Relaxed structures: Sn2SiGeO8

One point defect at a time was put into Sn2SiGeO8: O vacancy (next to 1 Ge, 1 Si and 1 Sn); Ge-on-Sn antisite. The perfect cell has 24 atoms. Its lattice was held, and the atoms relaxed.

A neutral O vacancy (next to 1 Ge, 1 Si and 1 Sn) in Sn2SiGeO8 (Immm), 24-atom cell, relaxed in r2SCAN (VASP):
23
Lattice="-6.0021 0 0 0 0 -6.3519 0 -6.4811 0" pbc="T T T"
O -4.522 -1.574 -6.139
O -1.583 -1.612 -6.076
O -5.985 -6.046 -4.764
O -2.837 -5.747 -4.764
Si -1.318 -5.01 -4.764
Ge -4.431 -4.822 -4.764
O -0.111 -3.708 -4.764
Sn -3.083 -2.316 -4.764
Sn -0.031 -1.615 -4.764
O -1.583 -1.612 -3.452
O -4.522 -1.574 -3.389
O -1.479 -4.783 -2.976
O -4.485 -4.816 -2.93
Sn -2.978 -4.88 -1.588
Sn -5.991 -4.802 -1.588
O -3.097 -2.79 -1.588
O -5.952 -2.744 -1.588
Si -4.535 -1.587 -1.588
Ge -1.546 -1.601 -1.588
O -5.977 -0.403 -1.588
O -3.095 -0.435 -1.588
O -4.485 -4.816 -0.246
O -1.479 -4.783 -0.2

A neutral O vacancy (next to 1 Ge, 1 Si and 1 Sn) in Sn2SiGeO8 (Immm), 24-atom cell, relaxed in PBEsol (Quantum ESPRESSO):
23
Lattice="-6.0143 0 0 0 0 -6.3661 0 -6.4895 0" pbc="T T T"
O -4.523 -1.576 -6.148
O -1.583 -1.603 -6.087
O -6.007 -6.056 -4.775
O -2.852 -5.757 -4.775
Si -1.334 -5.007 -4.775
Ge -4.46 -4.858 -4.775
O -0.106 -3.721 -4.775
Sn -3.079 -2.339 -4.775
Sn -0.025 -1.627 -4.775
O -1.583 -1.603 -3.462
O -4.523 -1.576 -3.402
O -1.486 -4.783 -2.982
O -4.496 -4.813 -2.936
Sn -2.986 -4.885 -1.592
Sn -6.007 -4.807 -1.592
O -3.102 -2.791 -1.592
O -5.959 -2.746 -1.592
Si -4.54 -1.59 -1.592
Ge -1.543 -1.602 -1.592
O -5.979 -0.402 -1.592
O -3.102 -0.436 -1.592
O -4.496 -4.813 -0.247
O -1.486 -4.783 -0.201

A neutral O vacancy (next to 1 Ge, 1 Si and 1 Sn) in Sn2SiGeO8 (Immm), 24-atom cell, relaxed in LDA (GPAW):
23
Lattice="-5.963 0 0 0 0 -6.3103 0 -6.4244 0" pbc="T T T"
O -4.484 -1.564 -6.088
O -1.57 -1.589 -6.025
O -5.943 -5.997 -4.733
O -2.833 -5.73 -4.733
Si -1.327 -4.962 -4.733
Ge -4.413 -4.787 -4.733
O -0.101 -3.673 -4.733
Sn -3.052 -2.298 -4.733
Sn -0.025 -1.604 -4.733
O -4.484 -1.564 -3.378
O -1.57 -1.589 -3.44
O -1.477 -4.736 -2.95
O -4.46 -4.767 -2.898
Sn -5.958 -4.759 -1.578
Sn -2.963 -4.836 -1.578
O -3.07 -2.768 -1.578
O -5.915 -2.723 -1.578
Si -4.499 -1.574 -1.578
Ge -1.529 -1.586 -1.578
O -5.936 -0.395 -1.578
O -3.07 -0.426 -1.578
O -4.46 -4.767 -0.257
O -1.477 -4.736 -0.205

A neutral Ge-on-Sn antisite in Sn2SiGeO8 (Immm), 24-atom cell, relaxed in r2SCAN (VASP):
24
Lattice="-6.0021 0 0 0 0 -6.3519 0 -6.4811 0" pbc="T T T"
O -4.506 -1.62 -6.133
O -1.503 -1.62 -6.103
O -2.918 -6.01 -4.764
O -0.079 -6.031 -4.764
Ge -4.531 -4.861 -4.764
Si -1.462 -4.861 -4.764
O -2.918 -3.712 -4.764
O -0.079 -3.69 -4.764
Sn -3.007 -1.62 -4.764
Sn 0 -1.62 -4.764
O -4.506 -1.62 -3.395
O -1.503 -1.62 -3.425
O -4.594 -4.861 -2.872
O -1.407 -4.861 -2.89
Ge -6.001 -4.861 -1.588
Sn -2.996 -4.861 -1.588
O -5.932 -2.834 -1.588
O -3.079 -2.786 -1.588
Si -4.505 -1.62 -1.588
Ge -1.488 -1.62 -1.588
O -3.079 -0.454 -1.588
O -5.932 -0.407 -1.588
O -4.594 -4.861 -0.304
O -1.407 -4.861 -0.286

A neutral Ge-on-Sn antisite in Sn2SiGeO8 (Immm), 24-atom cell, relaxed in PBEsol (Quantum ESPRESSO):
24
Lattice="-6.0143 0 0 0 0 -6.3661 0 -6.4895 0" pbc="T T T"
O -4.515 -1.622 -6.143
O -1.506 -1.622 -6.114
O -2.922 -6.016 -4.775
O -0.081 -6.037 -4.775
Ge -4.539 -4.867 -4.775
Si -1.467 -4.867 -4.775
O -2.922 -3.718 -4.775
O -0.081 -3.697 -4.775
Sn -6.013 -1.622 -4.775
Sn -3.014 -1.622 -4.775
O -4.515 -1.622 -3.406
O -1.506 -1.622 -3.435
O -4.602 -4.867 -2.876
O -1.41 -4.867 -2.895
Sn -3.002 -4.867 -1.592
Ge 0.001 -4.867 -1.592
O -5.942 -2.834 -1.592
O -3.088 -2.788 -1.592
Si -4.517 -1.622 -1.592
Ge -1.49 -1.622 -1.592
O -3.088 -0.457 -1.592
O -5.942 -0.411 -1.592
O -4.602 -4.867 -0.307
O -1.41 -4.867 -0.288

A neutral Ge-on-Sn antisite in Sn2SiGeO8 (Immm), 24-atom cell, relaxed in LDA (GPAW):
24
Lattice="-5.963 0 0 0 0 -6.3103 0 -6.4244 0" pbc="T T T"
O -4.476 -1.606 -6.085
O -1.494 -1.606 -6.052
O -2.904 -5.962 -4.733
O -0.073 -5.983 -4.733
Ge -4.497 -4.818 -4.733
Si -1.455 -4.818 -4.733
O -2.904 -3.675 -4.733
O -0.073 -3.653 -4.733
Sn -5.962 -1.606 -4.733
Sn -2.989 -1.606 -4.733
O -4.476 -1.606 -3.381
O -1.494 -1.606 -3.414
O -1.404 -4.818 -2.87
O -4.557 -4.818 -2.848
Sn -2.975 -4.818 -1.578
Ge 0 -4.818 -1.578
O -5.897 -2.812 -1.578
O -3.055 -2.766 -1.578
Si -4.478 -1.606 -1.578
Ge -1.48 -1.606 -1.578
O -5.897 -0.4 -1.578
O -3.055 -0.446 -1.578
O -4.557 -4.818 -0.307
O -1.404 -4.818 -0.285
